Relaxed structures: SrRuO3

In SrRuO3, every Ru atom was replaced by Zr or Nb. Each began in the structure of SrRuO3, and the atoms and the lattice relaxed within its symmetry.

SrZrO3 (Pm-3m), held on the lattice of SrRuO3, relaxed in PBE:
{"group": "Pm-3m", "cell": {"a": 3.963}, "sites": [["O", "3d", 0, 0, 0.5], ["Sr", "1b", 0.5, 0.5, 0.5], ["Zr", "1a", 0, 0, 0]]}
